Relaxed structures: TiTaRuCo

In TiTaRuCo, every Co atom was replaced by Al or Cu. Each began in the structure of TiTaRuCo, and the atoms and the lattice relaxed within its symmetry.

TiTaRuCo (P4mm), spin-polarized, relaxed in r2SCAN (VASP):
{"group": "P4mm", "cell": {"a": 3.075, "c": 6.171}, "sites": [["Co", "1b", 0.5, 0.5, 0.2442], ["Ru", "1b", 0.5, 0.5, 0.7551], ["Ta", "1a", 0, 0, 0.4937], ["Ti", "1a", 0, 0, 0.0071]]}

TiTaRuCo (P4mm), spin-polarized, relaxed in LDA (GPAW) (doubtful):
{"group": "P4mm", "cell": {"a": 3.02, "c": 6.002}, "sites": [["Co", "1b", 0.5, 0.5, 0.2406], ["Ru", "1b", 0.5, 0.5, 0.7594], ["Ta", "1a", 0, 0, 0.49], ["Ti", "1a", 0, 0, 0.0099]]}

TiTaRuAl (P4mm), relaxed in r2SCAN (VASP):
{"group": "P4mm", "cell": {"a": 2.959, "c": 7.266}, "sites": [["Al", "1b", 0.5, 0.5, 0.2451], ["Ru", "1b", 0.5, 0.5, 0.7655], ["Ta", "1a", 0, 0, 0.5157], ["Ti", "1a", 0, 0, 0.9738]]}

TiTaRuAl (P4mm), relaxed in LDA (GPAW):
{"group": "P4mm", "cell": {"a": 2.923, "c": 7.134}, "sites": [["Al", "1b", 0.5, 0.5, 0.2443], ["Ru", "1b", 0.5, 0.5, 0.7638], ["Ta", "1a", 0, 0, 0.5168], ["Ti", "1a", 0, 0, 0.975]]}

TiTaRuCu (P4mm), relaxed in r2SCAN (VASP):
{"group": "P4mm", "cell": {"a": 3.064, "c": 6.315}, "sites": [["Cu", "1b", 0.5, 0.5, 0.2327], ["Ru", "1b", 0.5, 0.5, 0.7629], ["Ta", "1a", 0, 0, 0.5007], ["Ti", "1a", 0, 0, 0.0037]]}

TiTaRuCu (P4mm), relaxed in PBEsol (VASP):
{"group": "P4mm", "cell": {"a": 3.04, "c": 6.287}, "sites": [["Cu", "1b", 0.5, 0.5, 0.2316], ["Ru", "1b", 0.5, 0.5, 0.7643], ["Ta", "1a", 0, 0, 0.501], ["Ti", "1a", 0, 0, 0.0031]]}

TiTaRuCu (P4mm), relaxed in LDA (GPAW):
{"group": "P4mm", "cell": {"a": 3.014, "c": 6.228}, "sites": [["Cu", "1b", 0.5, 0.5, 0.2314], ["Ru", "1b", 0.5, 0.5, 0.765], ["Ta", "1a", 0, 0, 0.5005], ["Ti", "1a", 0, 0, 0.0031]]}

TiTaRuAl (P4mm), held on the lattice of TiTaRuCo, relaxed in r2SCAN (VASP):
{"group": "P4mm", "cell": {"a": 3.075, "c": 6.171}, "sites": [["Al", "1b", 0.5, 0.5, 0.2382], ["Ru", "1b", 0.5, 0.5, 0.7737], ["Ta", "1a", 0, 0, 0.5011], ["Ti", "1a", 0, 0, 0.987]]}

TiTaRuAl (P4mm), held on the lattice of TiTaRuCo, relaxed in PBEsol (VASP):
{"group": "P4mm", "cell": {"a": 3.039, "c": 6.105}, "sites": [["Al", "1b", 0.5, 0.5, 0.2371], ["Ru", "1b", 0.5, 0.5, 0.7739], ["Ta", "1a", 0, 0, 0.5024], ["Ti", "1a", 0, 0, 0.9866]]}

TiTaRuAl (P4mm), held on the lattice of TiTaRuCo, relaxed in LDA (GPAW):
{"group": "P4mm", "cell": {"a": 3.016, "c": 6.014}, "sites": [["Al", "1b", 0.5, 0.5, 0.2378], ["Ru", "1b", 0.5, 0.5, 0.7718], ["Ta", "1a", 0, 0, 0.5032], ["Ti", "1a", 0, 0, 0.9872]]}
